Relaxed structures: Cu2TlAlSe4

The Al and Cu atoms of Cu2TlAlSe4 were arranged in different patterns on the sites that they share. All patterns used one cell of 16 atoms with 6 of these sites, and the atoms and the lattice relaxed.

Cu2TlAlSe4 (Fmm2), relaxed in r2SCAN (VASP):
{"group": "Fmm2", "cell": {"a": 8.17, "b": 8.174, "c": 11.292}, "sites": [["Al", "4a", 0, 0, 0.4999], ["Cu", "8b", 0.25, 0.25, 0.2502], ["Se", "8c", 0, 0.2264, 0.6364], ["Se", "8d", 0.2265, 0, 0.3634], ["Tl", "4a", 0, 0, 0.0001]]}

Cu2TlAlSe4 (Fmm2), relaxed in PBEsol (VASP):
{"group": "Fmm2", "cell": {"a": 8.129, "b": 8.129, "c": 11.227}, "sites": [["Al", "4a", 0, 0, 0.5001], ["Cu", "8b", 0.25, 0.25, 0.25], ["Se", "8c", 0, 0.2277, 0.6384], ["Se", "8d", 0.2275, 0, 0.3616], ["Tl", "4a", 0, 0, 0.9999]]}

Cu2TlAlSe4 (C2), relaxed in r2SCAN (VASP):
{"group": "C2", "cell": {"a": 8.11, "b": 11.475, "c": 5.735, "beta": 134.99}, "sites": [["Al", "2b", 0, 0.2502, 0.5], ["Cu", "2a", 0, 0.4998, 0], ["Cu", "2b", 0, 0.7497, 0.5], ["Se", "4c", 0.2266, 0.365, 0.4561], ["Se", "4c", 0.2295, 0.635, 0.0033], ["Tl", "2a", 0, 0.0002, 0]]}

Cu2TlAlSe4 (started in C2), relaxed in PBEsol (VASP):
{"group": "I-4", "cell": {"a": 5.697, "c": 11.434}, "sites": [["Al", "2c", 0, 0.5, 0.25], ["Cu", "2a", 0, 0, 0], ["Cu", "2d", 0, 0.5, 0.75], ["Se", "8g", 0.2251, 0.2278, 0.8654], ["Tl", "2b", 0, 0, 0.5]]}

Cu2TlAlSe4 (Ama2), relaxed in PBEsol (VASP):
{"group": "Ama2", "cell": {"a": 8.042, "b": 8.026, "c": 11.552}, "sites": [["Al", "4a", 0, 0, 0.4961], ["Cu", "4a", 0, 0, 0.0038], ["Cu", "4b", 0.25, 0.2356, 0.2516], ["Se", "4b", 0.25, 0.0351, 0.1043], ["Se", "4b", 0.25, 0.4839, 0.1233], ["Se", "8c", 0.0236, 0.2538, 0.3851], ["Tl", "4b", 0.25, 0.2884, 0.7507]]}

Cu2TlAlSe4 (Aem2), relaxed in PBEsol (VASP):
{"group": "Aem2", "cell": {"a": 8.043, "b": 8.045, "c": 11.53}, "sites": [["Al", "4a", 0, 0, 0.0099], ["Cu", "4b", 0.5, 0, 0.4906], ["Cu", "4c", 0.245, 0.25, 0.25], ["Se", "4c", 0.0154, 0.25, 0.3851], ["Se", "4c", 0.4653, 0.25, 0.3857], ["Se", "8d", 0.2559, 0.0253, 0.1149], ["Tl", "4c", 0.2753, 0.25, 0.7489]]}
